CsTlAs2F12 (P-1)

The starting structure is that of CsAsF6 (R-3), with half of the Cs replaced by Tl in one ordered arrangement.

PBE: plane-wave DFT (VASP), gave the structure
HSE06@PBE: hybrid DFT (GPAW), at the PBE geometry
PET-MAD-S 1.6: machine-learned potential, relaxed for itself

Computing times, on virtual CPUs of a shared server
Method | k-points | One run
PBE (VASP) | 5×5×3 | not given
MS2 (GPAW) | 5×5×3 | 8.5 min on 8 CPUs
HSE06@PBE (GPAW) | 3×3×2 | 6.2 min on 4 CPUs
PET-MAD-S 1.6 | n/a | under 1 s on 1 CPU
One run is the wall time to compute the 16-atom cell from scratch, at fixed geometry with those k-points, plus any analysis of its bands, orbitals and charges, which differs between methods.

Spin-orbit coupling is left out of the properties listed below, though the crystal holds Tl.

Method | Band gap (eV) | Formation energy (eV/atom) | Volume per atom (Å³) | Bulk modulus (GPa)
PBE | 4.77 | −2.291 | 17.80 | n/a
HSE06@PBE | 6.22 | n/a | n/a | n/a
PET-MAD-S 1.6 | n/a | −2.522 | 16.05 | 18

In PBE the gap is indirect; the valence edge is mainly Tl s and F p; the conduction edge is mainly F p and As s. Local-orbital rev-vdW-DF2 in the program CP2K has no result, as its relaxation didn't settle in 14 steps.

At 0 K, local-orbital PBEsol in the program SIESTA finds no imaginary vibration at the zone centre.

The crystal is triclinic (P-1). Its primitive cell in extended XYZ format, in Å:
16
Lattice="-0.6501 5.2258 0.0058 5.2595 0.0007 0.0002 -1.3202 -1.4157 -10.3611" pbc="T T T"
F 0.989 0.822 -2.27
F 3.518 0.129 -8.76
F 3.981 0.261 -1.316
F -0.229 3.681 -1.595
F 2.3 2.989 -8.085
F -0.692 3.55 -9.039
F 0.271 0.065 -7.273
F 4.239 0.893 -3.749
F 3.253 -0.497 -6.327
F -0.95 2.918 -6.606
F 3.018 3.746 -3.082
F 0.036 4.308 -4.028
As 3.591 4.142 -7.676
As -0.302 -0.332 -2.679
Cs 2.305 2.613 0.003
Tl 1.645 1.905 -5.178